Monoclinic ZrSiC2 from first principles

This crystal was built from HfSiC2 (Cm; itself made from SiC by substitution) by replacing Hf by Zr.

Method
Structure relaxed by PBEsol in our DFT code. Also run on that structure: the hybrid PBE0@PBE (GPAW). Relaxed separately: the machine-learned potential PET-MAD-S 1.6.

Computing times, on virtual CPUs of a shared Intel Xeon (Granite Rapids) server
Method | k-points | One run
PBEsol (our DFT code) | 8×5×8 | 2.9 min on 2 CPUs
r2SCAN+rVV10 (our DFT code) | 8×5×8 | 1.8 min on 2 CPUs
PBE0@PBE (GPAW) | 4×3×4 | not given
PET-MAD-S 1.6 | n/a | under 1 s on 1 CPU
One run is the wall time to compute the 16-atom cell from scratch, at fixed geometry with those k-points, plus any analysis of its bands, orbitals and charges, which differs between methods.

The PBE0@PBE k-mesh misses a band edge, which was reached by a step of 0.11 eV along the PBEsol bands. The formation energy's elemental references include diamond-cubic C.

Properties
Property | Method and value
Band gap (eV) | PBEsol gives 0.43, PBE0@PBE gives 1.67
Formation energy (eV/atom) | PBEsol gives −0.039, PET-MAD-S 1.6 gives −0.151
Volume per atom (Å³) | PBEsol gives 12.72, PET-MAD-S 1.6 gives 12.86
Bulk modulus (GPa) | PET-MAD-S 1.6 gives 168

In PBEsol the gap is indirect; the valence edge is mainly C p and Zr d; the conduction edge is mainly Zr d and C p.

Stability
At 0 K, PET-MAD-S 1.6 finds no imaginary vibration in a supercell of 32 atoms.

Structure
The crystal is monoclinic, Cm (No. 8), with a = 21.686 Å, b = 3.298 Å, c = 5.834 Å, β = 102.7°. Its sites are C 2a (0.6136, 0, 0.231), 2a (0.3743, 0, 0.666), 2a (0.7744, 0, 0.789), 2a (0.9997, 0, 0.003), 2a (0.1424, 0, 0.805), 2a (0.8733, 0, 0.250), 2a (0.2327, 0, 0.337), 2a (0.4964, 0, 0.459); Si 2a (0.5249, 0, 0.172), 2a (0.2886, 0, 0.642), 2a (0.1458, 0, 0.140), 2a (0.4071, 0, 0.402); Zr 2a (0.6724, 0, 0.608), 2a (0.8946, 0, 0.899), 2a (0.0359, 0, 0.685), 2a (0.7719, 0, 0.160).